Relaxed structures: V5InC2

In V5InC2, a fraction x of the C atoms was replaced by B. Every composition used one cell of 8 atoms with 2 of these sites, and the atoms and the lattice relaxed.

V5InC2 (Immm), relaxed in vdW-DF2 (VASP):
{"group": "Immm", "cell": {"a": 3.176, "b": 5.715, "c": 11.359}, "sites": [["C", "4i", 0, 0, 0.1982], ["In", "2d", 0, 0.5, 0], ["V", "2a", 0, 0, 0], ["V", "8l", 0, 0.2665, 0.342]]}

V5InC2 (Immm), relaxed in r2SCAN+D3(BJ) (our DFT code):
{"group": "Immm", "cell": {"a": 3.086, "b": 5.53, "c": 11.088}, "sites": [["C", "4i", 0, 0, 0.1981], ["In", "2d", 0, 0.5, 0], ["V", "2a", 0, 0, 0], ["V", "8l", 0, 0.2632, 0.3428]]}

V5InBC (Imm2), relaxed in PBEsol (our DFT code):
{"group": "Imm2", "cell": {"a": 3.143, "b": 5.567, "c": 11.123}, "sites": [["B", "2a", 0, 0, 0.8029], ["C", "2a", 0, 0, 0.1957], ["In", "2b", 0, 0.5, 0.0019], ["V", "2a", 0, 0, 0.0011], ["V", "4d", 0, 0.2575, 0.3436], ["V", "4d", 0, 0.2726, 0.6556]]}

V5InBC (Imm2), relaxed in vdW-DF2 (VASP):
{"group": "Imm2", "cell": {"a": 3.253, "b": 5.714, "c": 11.412}, "sites": [["B", "2a", 0, 0, 0.802], ["C", "2a", 0, 0, 0.1965], ["In", "2b", 0, 0.5, 0.0016], ["V", "2a", 0, 0, 0.0005], ["V", "4d", 0, 0.2625, 0.3436], ["V", "4d", 0, 0.2749, 0.6561]]}

V5InBC (Imm2), relaxed in r2SCAN+D3(BJ) (our DFT code):
{"group": "Imm2", "cell": {"a": 3.159, "b": 5.545, "c": 11.149}, "sites": [["B", "2a", 0, 0, 0.8022], ["C", "2a", 0, 0, 0.1965], ["In", "2b", 0, 0.5, 0.0016], ["V", "2a", 0, 0, 0.0008], ["V", "4d", 0, 0.2581, 0.3443], ["V", "4d", 0, 0.2719, 0.6552]]}

V5InBC (Imm2), relaxed in HSE06 (our DFT code):
{"group": "Imm2", "cell": {"a": 3.179, "b": 5.527, "c": 11.125}, "sites": [["B", "2a", 0, 0, 0.8027], ["C", "2a", 0, 0, 0.1959], ["In", "2b", 0, 0.5, 0.0013], ["V", "2a", 0, 0, 0.0011], ["V", "4d", 0, 0.26, 0.344], ["V", "4d", 0, 0.2747, 0.6556]]}

V5InB2 (Immm), relaxed in PBEsol (our DFT code):
{"group": "Immm", "cell": {"a": 3.21, "b": 5.595, "c": 11.193}, "sites": [["B", "4i", 0, 0, 0.196], ["In", "2d", 0, 0.5, 0], ["V", "2a", 0, 0, 0], ["V", "8l", 0, 0.267, 0.3455]]}

V5InB2 (Immm), relaxed in vdW-DF2 (VASP):
{"group": "Immm", "cell": {"a": 3.319, "b": 5.753, "c": 11.452}, "sites": [["B", "4i", 0, 0, 0.1972], ["In", "2d", 0, 0.5, 0], ["V", "2a", 0, 0, 0], ["V", "8l", 0, 0.2721, 0.3448]]}

V5InB2 (Immm), relaxed in r2SCAN+D3(BJ) (our DFT code):
{"group": "Immm", "cell": {"a": 3.223, "b": 5.587, "c": 11.199}, "sites": [["B", "4i", 0, 0, 0.1964], ["In", "2d", 0, 0.5, 0], ["V", "2a", 0, 0, 0], ["V", "8l", 0, 0.2675, 0.3456]]}

V5InB2 (Immm), relaxed in HSE06 (our DFT code):
{"group": "Immm", "cell": {"a": 3.249, "b": 5.586, "c": 11.153}, "sites": [["B", "4i", 0, 0, 0.1968], ["In", "2d", 0, 0.5, 0], ["V", "2a", 0, 0, 0], ["V", "8l", 0, 0.2717, 0.3452]]}
